Computed properties of Rb4IrS4 (C2/m)

Rb4IrS4 was modelled from Cs4IrO4 (C2/m) by replacing O by S, then replacing Cs by Rb.

Our DFT code relaxed the cell in PBEsol, with our DFT code's soft PAW datasets, plane waves to 420 eV, Gaussian smearing of 0.1 eV. That geometry also served for PBEsol+SOC (VASP). A copy was also relaxed with the machine-learned potential MACE-MPA-0.

Computing times, on virtual CPUs of a shared AMD EPYC server
Method | k-points | One run
PBEsol (our DFT code) | 5×5×4 | 62 s on 1 CPU
PBEsol+SOC (VASP) | 5×5×4 | not given
r2SCAN (our DFT code) | 5×5×4 | 61 s on 1 CPU
TASK (VASP) | 5×5×4 | not given
HISS (our DFT code) | 5×5×4 | 93 s on 6 CPUs
HSE06 (our DFT code) | 5×5×4 | 79 s on 6 CPUs
MACE-MPA-0 | n/a | under 1 s on 1 CPU
One run is the wall time to compute the 9-atom cell from scratch, at fixed geometry with those k-points, plus any analysis of its bands, orbitals and charges, which differs between methods.

The formation energy's elemental references include the S8 molecule. Bulk Rb4IrS4 was computed with parallel spins. At its relaxed geometry under PBEsol, the lower of two antiparallel starts ends about 20 meV per magnetic atom lower, so the moment, gap and stability given are not the ground state's.

The crystal is monoclinic (C2/m). Its primitive cell in fractional coordinates:
a, b, c = 6.474, 6.474, 7.112 Å; α, β, γ = 98.21°, 98.21°, 72.36°
S 0.8841 0.307 0.2082
S 0.1159 0.693 0.7918
S 0.693 0.1159 0.7918
S 0.307 0.8841 0.2082
Rb 0.1761 0.1761 0.6165
Rb 0.8239 0.8239 0.3835
Rb 0.3624 0.3624 0.1352
Rb 0.6376 0.6376 0.8648
Ir 0 0 0

Property | Method and value
Formation energy (eV/atom) | PBEsol gives −0.733, MACE-MPA-0 gives −0.771
Spin moment per atom (μB) | PBEsol gives 0.33, PBEsol+SOC gives 0.31
Volume per atom (Å³) | PBEsol gives 31.06, MACE-MPA-0 gives 33.19
Bulk modulus (GPa) | PBEsol gives 19, MACE-MPA-0 gives 19

It has no band gap in PBEsol, and the states at the Fermi level are mainly S p and Ir d. TASK in the program VASP disagrees on the band gap, giving 0.38 eV.

At 0 K, PBEsol finds no imaginary vibration at the zone centre, though MACE-MPA-0 finds a vibration that is very soft or unstable.